Relaxed structures: Ba3Au

Films of Ba3Au with (110) faces were cut to different thicknesses. Each has the bulk's composition, and bare surfaces. The in-plane lattice was held at the bulk's, and all atoms relaxed.

Ba3Au (Cmcm), relaxed in r2SCAN+rVV10:
{"group": "Cmcm", "cell": {"a": 4.385, "b": 14.931, "c": 11.475}, "sites": [["Au", "4c", 0, 0.2467, 0.25], ["Ba", "4c", 0, 0.0926, 0.75], ["Ba", "8f", 0, 0.3569, 0.576]]}

The (110) surface of Ba3Au (Cmcm), 4.2 Å film, relaxed in r2SCAN:
8
Lattice="11.8009 0 0 0 7.8732 0 0 0 15.9897" pbc="T T F"
Ba 5.902 5.258 6.072
Ba 11.799 5.258 6.072
Ba 2.95 0.881 7.994
Ba 8.851 1.759 7.995
Au 8.851 4.98 7.995
Au 2.95 5.534 7.994
Ba 0.001 5.256 9.918
Ba 5.899 5.256 9.918

The (110) surface of Ba3Au (Cmcm), 4.2 Å film, relaxed in PBEsol:
8
Lattice="11.2742 0 0 0 7.5502 0 0 0 15.9897" pbc="T T F"
Ba -0.001 5.042 6.093
Ba 5.638 5.042 6.093
Ba 2.819 0.972 7.994
Ba 8.456 1.56 7.995
Au 8.456 4.855 7.995
Au 2.819 5.228 7.994
Ba 0.001 5.041 9.897
Ba 5.636 5.041 9.897

The (110) surface of Ba3Au (Cmcm), 4.2 Å film, relaxed in r2SCAN+rVV10:
8
Lattice="11.4747 0 0 0 7.7792 0 0 0 15.9897" pbc="T T F"
Ba -0.001 5.194 6.069
Ba 5.738 5.194 6.069
Ba 2.869 0.963 7.995
Ba 8.606 1.646 7.995
Au 8.606 4.953 7.995
Au 2.869 5.436 7.995
Ba 0.001 5.194 9.92
Ba 5.737 5.194 9.92

The (110) surface of Ba3Au (Cmcm), 8.4 Å film, relaxed in r2SCAN:
16
Lattice="11.8009 0 0 0 7.8732 0 0 0 20.1755" pbc="T T F"
Ba 6.409 6.119 6.41
Ba 11.292 6.119 6.41
Ba 8.851 2.475 7.445
Au 2.95 5.183 7.37
Ba 2.95 0.167 8.637
Au 8.851 5.492 8.633
Ba 0.953 4.155 9.759
Ba 4.947 4.155 9.759
Ba 6.854 7.679 10.417
Ba 10.848 7.679 10.417
Ba 8.851 3.794 11.538
Au 2.95 6.342 11.542
Ba 2.95 1.486 12.73
Au 8.851 6.652 12.806
Ba 0.509 5.715 13.766
Ba 5.392 5.715 13.766

The (110) surface of Ba3Au (Cmcm), 8.4 Å film, relaxed in PBEsol:
16
Lattice="11.2742 0 0 0 7.5502 0 0 0 20.1755" pbc="T T F"
Ba 6.065 5.771 6.45
Ba 10.847 5.771 6.45
Au 2.819 4.935 7.431
Ba 8.456 2.257 7.527
Ba 2.819 0.276 8.536
Au 8.456 5.207 8.706
Ba 0.863 3.978 9.78
Ba 4.775 3.978 9.78
Ba 6.5 7.371 10.396
Ba 10.412 7.371 10.396
Au 2.819 6.141 11.47
Ba 8.456 3.523 11.639
Ba 2.819 1.542 12.648
Au 8.456 6.413 12.744
Ba 0.428 5.578 13.726
Ba 5.209 5.578 13.726

The (110) surface of Ba3Au (Cmcm), 8.4 Å film, relaxed in r2SCAN+rVV10:
16
Lattice="11.4747 0 0 0 7.7792 0 0 0 20.1755" pbc="T T F"
Ba 6.158 5.924 6.396
Ba 11.054 5.924 6.396
Ba 8.606 2.36 7.449
Au 2.869 5.147 7.464
Ba 2.869 0.311 8.564
Au 8.606 5.32 8.675
Ba 0.891 4.134 9.824
Ba 4.846 4.134 9.824
Ba 6.628 7.559 10.352
Ba 10.584 7.559 10.352
Au 2.869 6.373 11.501
Ba 8.606 3.603 11.612
Ba 2.869 1.554 12.727
Au 8.606 6.546 12.711
Ba 0.421 5.769 13.779
Ba 5.317 5.769 13.779

The (110) surface of Ba3Au (Cmcm), 12.6 Å film, relaxed in r2SCAN:
24
Lattice="11.8009 0 0 0 7.8732 0 0 0 24.3613" pbc="T T F"
Ba 6.469 6.136 6.438
Ba 11.232 6.136 6.438
Au 2.95 5.096 7.36
Ba 8.851 2.476 7.542
Ba 2.95 0.145 8.491
Au 8.851 5.524 8.69
Ba 0.922 4.053 9.71
Ba 4.978 4.053 9.71
Ba 6.839 7.681 10.514
Ba 10.862 7.681 10.514
Au 2.95 6.241 11.256
Ba 8.851 3.996 11.616
Ba 2.95 1.286 12.745
Au 8.851 6.914 13.106
Ba 0.939 5.474 13.848
Ba 4.962 5.474 13.848
Ba 6.823 1.228 14.652
Ba 10.879 1.228 14.652
Au 2.95 7.631 15.672
Ba 8.851 5.136 15.87
Ba 2.95 2.806 16.819
Au 8.851 0.185 17.001
Ba 0.569 7.018 17.923
Ba 5.332 7.018 17.923

The (110) surface of Ba3Au (Cmcm), 12.6 Å film, relaxed in PBEsol:
24
Lattice="11.2742 0 0 0 7.5502 0 0 0 24.3613" pbc="T T F"
Ba 6.118 5.785 6.477
Ba 10.793 5.785 6.477
Au 2.819 4.848 7.397
Ba 8.456 2.231 7.642
Ba 2.819 0.216 8.434
Au 8.456 5.247 8.742
Ba 0.834 3.868 9.71
Ba 4.803 3.868 9.71
Ba 6.489 7.358 10.586
Ba 10.422 7.358 10.586
Au 2.819 6.035 11.195
Ba 8.456 3.742 11.669
Ba 2.819 1.323 12.692
Au 8.456 6.58 13.167
Ba 0.852 5.257 13.776
Ba 4.785 5.257 13.776
Ba 6.471 1.197 14.652
Ba 10.44 1.197 14.652
Au 2.819 7.368 15.619
Ba 8.456 4.849 15.928
Ba 2.819 2.834 16.72
Au 8.456 0.217 16.964
Ba 0.481 6.83 17.884
Ba 5.156 6.83 17.884

The (110) surface of Ba3Au (Cmcm), 12.6 Å film, relaxed in r2SCAN+rVV10:
24
Lattice="11.4747 0 0 0 7.7792 0 0 0 24.3613" pbc="T T F"
Ba 6.221 5.984 6.433
Ba 10.991 5.984 6.433
Au 2.869 5.072 7.42
Ba 8.606 2.362 7.544
Ba 2.869 0.262 8.439
Au 8.606 5.389 8.715
Ba 0.86 4.022 9.74
Ba 4.878 4.022 9.74
Ba 6.629 7.577 10.531
Ba 10.583 7.577 10.531
Au 2.869 6.243 11.222
Ba 8.606 3.883 11.637
Ba 2.869 1.335 12.724
Au 8.606 6.755 13.14
Ba 0.892 5.421 13.83
Ba 4.845 5.421 13.83
Ba 6.597 1.196 14.622
Ba 10.615 1.196 14.622
Au 2.869 7.609 15.647
Ba 8.606 4.956 15.922
Ba 2.869 2.856 16.818
Au 8.606 0.146 16.942
Ba 0.484 7.013 17.928
Ba 5.254 7.013 17.928
